Relaxed structures: MgV2O6

In MgV2O6, one O atom in 36 (2-fold site) was replaced by H, As or Br. All runs used one cell of 54 atoms, in which the atoms and the lattice relaxed.

H substituting for O (2-fold site) in MgV2O6 (C2/m), 1 in 36, spin-polarized, relaxed in PBEsol (doubtful: this method may have relaxed the cell to another structure than the given one):
54
Lattice="2.8631 5.2696 7.1045 2.8631 -5.2696 7.1045 9.7085 0 0.9252" pbc="T T T"
O 5.724 0 1.414
O 8.265 0 2.305
V 6.699 0 2.769
O 1.818 0 2.942
O 6.429 -1.766 3.296
O 6.429 1.766 3.296
O 6.16 0 4.702
O 10.731 -1.764 5.109
O 10.731 1.764 5.109
V 5.892 -1.757 5.247
V 5.892 1.757 5.247
V 10.65 -3.513 5.696
O 4.32 -1.766 5.688
V 10.771 0 5.684
O 4.32 1.766 5.688
V 10.65 3.513 5.696
O 9.087 -3.608 6.168
H 9.156 0 6.165
O 9.087 3.608 6.168
O 6.847 -1.703 6.625
O 6.847 1.703 6.625
O 11.641 -3.449 7.061
Mg 2.88 -1.783 7.105
O 11.657 0 7.076
Mg 2.88 1.783 7.105
O 11.641 3.449 7.061
Mg 7.695 -3.506 7.589
Mg 7.738 0 7.615
Mg 7.695 3.506 7.589
O 3.795 -3.59 8.047
O 3.815 0 8.014
O 3.795 3.59 8.047
O 8.707 -1.719 8.479
O 8.707 1.719 8.479
O 6.303 -3.407 9.019
O 6.313 0 9.036
O 6.303 3.407 9.019
V 4.722 -3.506 9.436
V 4.725 0 9.424
V 4.722 3.506 9.436
O 11.193 -1.747 9.493
O 11.193 1.747 9.493
O 4.413 -1.752 9.941
V 9.61 -1.75 9.893
V 9.61 1.75 9.893
O 4.413 1.752 9.941
O 9.305 0 10.425
O 9.06 -1.757 11.851
O 9.06 1.757 11.851
O 13.858 0 12.287
V 8.713 0 12.361
O 7.115 0 12.695
O 9.557 0 13.803
Mg 15.404 0 15.064

As substituting for O (2-fold site) in MgV2O6 (C2/m), 1 in 36, spin-polarized, relaxed in PBEsol (doubtful: this method may have relaxed the cell to another structure than the given one):
54
Lattice="3.024 5.2357 7.2708 3.024 -5.2357 7.2708 9.9319 0 1.076" pbc="T T T"
Mg 9.915 0 1.174
O 5.799 0 1.458
O 8.283 0 2.437
O 2.106 0 2.909
V 6.713 0 2.87
O 6.385 -1.745 3.413
O 6.385 1.745 3.413
O 6.201 0 4.868
V 6.023 -1.747 5.443
V 6.023 1.747 5.443
O 11.721 -1.775 5.48
O 11.721 1.775 5.48
As 9.208 0 5.694
V 11.478 0 5.913
V 11.175 -3.47 6.022
O 4.498 -1.786 6.028
O 4.498 1.786 6.028
V 11.175 3.47 6.022
O 9.587 -3.342 6.399
O 9.587 3.342 6.399
O 7.088 -1.735 6.742
O 7.088 1.735 6.742
O 12.066 -3.514 7.446
O 12.066 3.514 7.446
O 12.019 0 7.511
Mg 8.032 -3.464 7.705
Mg 8.032 3.464 7.705
Mg 7.896 0 7.965
O 3.88 0 8.319
O 3.902 -3.589 8.396
Mg 12.906 -1.745 8.443
Mg 12.906 1.745 8.443
O 3.902 3.589 8.396
O 8.903 -1.709 8.75
O 8.903 1.709 8.75
O 6.502 -3.269 9.009
O 6.502 3.269 9.009
O 6.411 0 9.255
V 5.014 -3.467 9.642
V 5.014 3.467 9.642
V 4.837 0 9.693
O 11.392 -1.798 9.791
O 11.392 1.798 9.791
V 9.806 -1.753 10.171
O 4.532 -1.745 10.205
O 4.532 1.745 10.205
V 9.806 1.753 10.171
O 9.492 0 10.704
O 9.354 -1.747 12.15
O 9.354 1.747 12.15
V 9.109 0 12.71
O 14.447 0 12.783
O 7.58 0 13.279
O 10.181 0 14.006

Br substituting for O (2-fold site) in MgV2O6 (C2/m), 1 in 36, spin-polarized, relaxed in PBEsol (doubtful: this method may have relaxed the cell to another structure than the given one):
54
Lattice="3.0248 5.2435 7.2109 3.0248 -5.2435 7.2109 9.9663 0 1.0524" pbc="T T T"
Mg 9.942 0 1.121
O 5.812 0 1.438
O 8.31 0 2.399
V 6.742 0 2.834
O 2.165 0 2.949
O 6.422 -1.757 3.362
O 6.422 1.757 3.362
O 6.227 0 4.815
V 6.023 -1.753 5.389
O 11.72 -1.801 5.418
V 6.023 1.753 5.389
O 11.72 1.801 5.418
Br 9.214 0 5.552
O 4.476 -1.798 5.909
V 11.533 0 5.852
O 4.476 1.798 5.909
V 11.176 -3.484 5.969
V 11.176 3.484 5.969
O 9.592 -3.391 6.369
O 9.592 3.391 6.369
O 7.017 -1.712 6.738
O 7.017 1.712 6.738
O 12.104 -3.523 7.383
O 12.107 0 7.401
O 12.104 3.523 7.383
Mg 8.031 -3.466 7.648
Mg 8.031 3.466 7.648
Mg 7.872 0 7.839
O 3.909 0 8.207
O 3.947 -3.631 8.327
O 3.947 3.631 8.327
Mg 12.982 -1.811 8.372
Mg 12.982 1.811 8.372
O 8.934 -1.658 8.653
O 8.934 1.658 8.653
O 6.543 -3.256 8.995
O 6.543 3.256 8.995
O 6.432 0 9.193
V 5.039 -3.454 9.589
V 4.848 0 9.599
V 5.039 3.454 9.589
O 11.426 -1.787 9.674
O 11.426 1.787 9.674
O 4.511 -1.742 10.097
V 9.843 -1.75 10.068
O 4.511 1.742 10.097
V 9.843 1.75 10.068
O 9.556 0 10.625
O 9.397 -1.755 12.059
O 9.397 1.755 12.059
V 9.122 0 12.603
O 14.474 0 12.652
O 7.576 0 13.119
O 10.149 0 13.932
